Computed properties of Ti4GePN2 (P-6m2)

Ti4GePN2 was built from V4GePN2 (P-6m2) by replacing V by Ti.

How was it computed?
Structure relaxed by r2SCAN in our DFT code. Relaxed separately: the hybrid HSE06 (our DFT code).

Computing times, on virtual CPUs of a shared AMD EPYC server
Method | k-points | One run
r2SCAN (our DFT code) | 14×14×3 | 34 s on 1 CPU
r2SCAN-L (VASP) | 14×14×3 | not given
r2SCAN+rVV10 (VASP) | 14×14×3 | not given
HSE06 (our DFT code) | 11×11×3 | 38 s on 4 CPUs
HISS (our DFT code) | 11×11×3 | 43 s on 4 CPUs
PBEsol+DMFT (w2dynamics) | 18×18×4 | not given
One run is the wall time to compute the 8-atom cell from scratch, at fixed geometry with those k-points, plus any analysis of its bands, orbitals and charges, which differs between methods. DMFT's k-points and times are for primitive cells, which can have fewer atoms, and one run covers its bands and all the iterations of its loop.

The formation energy's elemental references include orthorhombic P. The resistivity is only the part that phonons cause in a perfect, ordered crystal, by the Boltzmann equation with harmonic phonons and no thermal expansion. In tests, half of 74 compounds measured 1.1 to 2 times r2SCAN's value, or 1.2 to 2.1 times PBEsol's, in part from their defects. A quarter measured more, carbides often several times as much, and a few about a third less than was computed. The mean over directions is the inverse of the mean conductivity, and is near a polycrystal's value. HSE06 tends to make a metal's bands too wide and its moments too large, so a GGA is often nearer to measurement.

Where are the atoms?
data_Ti4GePN2
_symmetry_space_group_name_H-M 'P-6m2'
_symmetry_Int_Tables_number 187
_cell_length_a 3.095
_cell_length_b 3.095
_cell_length_c 12.027
_cell_angle_alpha 90
_cell_angle_beta 90
_cell_angle_gamma 120
loop_
_atom_site_label
_atom_site_fract_x
_atom_site_fract_y
_atom_site_fract_z
N1 0.3333 0.6667 0.261
P1 0 0 0.5
Ti1 0.6667 0.3333 0.357
Ti2 0 0 0.1695
Ge1 0.6667 0.3333 0

What does the calculation predict?
Property | Method and value
Formation energy (eV/atom) | r2SCAN gives −1.434, HSE06 gives −1.393
Volume per atom (Å³) | r2SCAN gives 12.47, HSE06 gives 12.27
Resistivity from phonons at 300 K (mean over directions), in μΩ cm | r2SCAN gives 24.5

It has no band gap in r2SCAN, and the states at the Fermi level are mainly Ti d. It has none in HSE06 or HISS either. Dynamical mean-field theory (PBEsol+DMFT in w2dynamics; U = 4.6 eV and J = 0.57 eV on Ti d; a static U of 6 eV on N p and 2 eV on P p) describes the paramagnet at 600 K. Such results depend on U and J, and some true Mott insulators stay metals. The paramagnet is a Fermi liquid. It has a mass enhancement of 1.2 and no large unscreened d moment.

What is known of its stability?
At 0 K, r2SCAN finds no imaginary vibration in a supercell of 400 atoms.